Relaxed structures: Pt

In pure Pt, a fraction x of the Pt atoms was replaced by Au. Every composition used one cell of 8 atoms, and the atoms and the lattice relaxed.

PtAu (P4/mmm), relaxed in PBE:
{"group": "P4/mmm", "cell": {"a": 2.853, "c": 4.107}, "sites": [["Au", "1d", 0.5, 0.5, 0.5], ["Pt", "1a", 0, 0, 0]]}

PtAu3 (Pm-3m), relaxed in PBE:
{"group": "Pm-3m", "cell": {"a": 4.107}, "sites": [["Au", "3d", 0, 0, 0.5], ["Pt", "1b", 0.5, 0.5, 0.5]]}
